Relaxed structures: Pb2HfTiO6

In Pb2HfTiO6, a fraction x of the Hf atoms was replaced by Nb. Every composition used one cell of 20 atoms with 2 of these sites, and the atoms and the lattice relaxed.

Pb2NbTiO6 (Pmm2), relaxed in PBEsol:
{"group": "Pmm2", "cell": {"a": 3.985, "b": 7.975, "c": 3.985}, "sites": [["Nb", "1b", 0, 0.5, 0.9301], ["O", "1a", 0, 0, 0.4337], ["O", "1b", 0, 0.5, 0.4334], ["O", "1c", 0.5, 0, 0.9416], ["O", "1d", 0.5, 0.5, 0.9377], ["O", "2g", 0, 0.2474, 0.9398], ["Pb", "2h", 0.5, 0.2316, 0.3988], ["Ti", "1a", 0, 0, 0.9262]]}
